Relaxed structures: YCuO2

The amount of Ir in YCuO2 was varied, by putting it in place of one Cu atom in cells of 32 and 16 atoms. In each cell the atoms and the lattice relaxed.

YCuO2 (P63/mmc), relaxed in WC (GPAW):
{"group": "P6_3/mmc", "cell": {"a": 3.505, "c": 11.323}, "sites": [["Cu", "2c", "1/3", "2/3", 0.25], ["O", "4f", "1/3", "2/3", 0.0895], ["Y", "2a", 0, 0, 0]]}

Ir substituting for Cu in YCuO2 (P63/mmc), 12.5% Ir, spin-polarized, relaxed in r2SCAN (our DFT code):
{"group": "P-6m2", "cell": {"a": 7.095, "c": 11.335}, "sites": [["Cu", "1f", "2/3", "1/3", 0.5], ["Cu", "3j", 0.5019, 0.0038, 0], ["Cu", "3k", 0.1663, 0.3327, 0.5], ["Ir", "1a", 0, 0, 0], ["O", "2g", 0, 0, 0.1663], ["O", "2i", "2/3", "1/3", 0.3413], ["O", "6n", 0.167, 0.334, 0.3403], ["O", "6n", 0.5012, 0.0023, 0.1612], ["Y", "2h", "1/3", "2/3", 0.247], ["Y", "6n", 0.3377, 0.1689, 0.2519]]}

Ir substituting for Cu in YCuO2 (P63/mmc), 12.5% Ir, spin-polarized, relaxed in PBEsol (our DFT code):
{"group": "P-6m2", "cell": {"a": 7.061, "c": 11.243}, "sites": [["Cu", "1f", "2/3", "1/3", 0.5], ["Cu", "3j", 0.5019, 0.0038, 0], ["Cu", "3k", 0.1659, 0.3319, 0.5], ["Ir", "1a", 0, 0, 0], ["O", "2g", 0, 0, 0.1664], ["O", "2i", "2/3", "1/3", 0.3407], ["O", "6n", 0.1669, 0.3337, 0.3398], ["O", "6n", 0.501, 0.002, 0.1617], ["Y", "2h", "1/3", "2/3", 0.2472], ["Y", "6n", 0.338, 0.169, 0.2515]]}

Ir substituting for Cu in YCuO2 (P63/mmc), 12.5% Ir, spin-polarized, relaxed in HSE06 (our DFT code):
{"group": "P-6m2", "cell": {"a": 7.082, "c": 11.388}, "sites": [["Cu", "1f", "2/3", "1/3", 0.5], ["Cu", "3j", 0.5015, 0.003, 0], ["Cu", "3k", 0.1667, 0.3334, 0.5], ["Ir", "1a", 0, 0, 0], ["O", "2g", 0, 0, 0.1652], ["O", "2i", "2/3", "1/3", 0.341], ["O", "6n", 0.1667, 0.3333, 0.3401], ["O", "6n", 0.5009, 0.0018, 0.1616], ["Y", "2h", "1/3", "2/3", 0.2479], ["Y", "6n", 0.3378, 0.1689, 0.2516]]}

Ir substituting for Cu in YCuO2 (P63/mmc), 12.5% Ir, spin-polarized, relaxed in HISS (our DFT code):
{"group": "P-6m2", "cell": {"a": 7.062, "c": 11.391}, "sites": [["Cu", "1f", "2/3", "1/3", 0.5], ["Cu", "3j", 0.5015, 0.003, 0], ["Cu", "3k", 0.1669, 0.3339, 0.5], ["Ir", "1a", 0, 0, 0], ["O", "2g", 0, 0, 0.1652], ["O", "2i", "2/3", "1/3", 0.3414], ["O", "6n", 0.1668, 0.3336, 0.3405], ["O", "6n", 0.501, 0.0019, 0.1613], ["Y", "2h", "1/3", "2/3", 0.2478], ["Y", "6n", 0.3374, 0.1687, 0.2518]]}

Ir substituting for Cu in YCuO2 (P63/mmc), 25% Ir, spin-polarized, relaxed in r2SCAN (our DFT code):
16
Lattice="3.5137 0 0 -1.7568 3.043 0 0 0 22.9627" pbc="T T T"
O 0 2.029 0.904
Ir 0 2.029 2.87
O 0 2.029 4.837
Y 0 0 5.817
O 1.757 1.014 6.858
Cu 1.757 1.014 8.667
O 1.757 1.014 10.476
Y 0 0 11.509
O 0 2.029 12.543
Cu 0 2.029 14.352
O 0 2.029 16.161
Y 0 0 17.194
O 1.757 1.014 18.228
Cu 1.757 1.014 20.037
O 1.757 1.014 21.845
Y 0 0 22.886

Ir substituting for Cu in YCuO2 (P63/mmc), 25% Ir, spin-polarized, relaxed in PBEsol (our DFT code):
16
Lattice="3.4884 0 0 -1.7442 3.021 0 0 0 22.8507" pbc="T T T"
O 0 2.014 0.894
Ir 0 2.014 2.856
O 0 2.014 4.818
Y 0 0 5.791
O 1.744 1.007 6.827
Cu 1.744 1.007 8.627
O 1.744 1.007 10.428
Y 0 0 11.454
O 0 2.014 12.481
Cu 0 2.014 14.282
O 0 2.014 16.082
Y 0 0 17.109
O 1.744 1.007 18.136
Cu 1.744 1.007 19.936
O 1.744 1.007 21.736
Y 0 0 22.772

Ir substituting for Cu in YCuO2 (P63/mmc), 25% Ir, spin-polarized, relaxed in WC (GPAW):
16
Lattice="3.4781 0 0 -1.739 3.0121 0 0 0 22.9709" pbc="T T T"
O 0 2.008 0.906
Ir 0 2.008 2.871
O 0 2.008 4.837
Y 0 0 5.814
O 1.739 1.004 6.849
Cu 1.739 1.004 8.666
O 1.739 1.004 10.485
Y 0 0 11.512
O 0 2.008 12.539
Cu 0 2.008 14.357
O 0 2.008 16.175
Y 0 0 17.202
O 1.739 1.004 18.229
Cu 1.739 1.004 20.047
O 1.739 1.004 21.865
Y 0 0 22.9
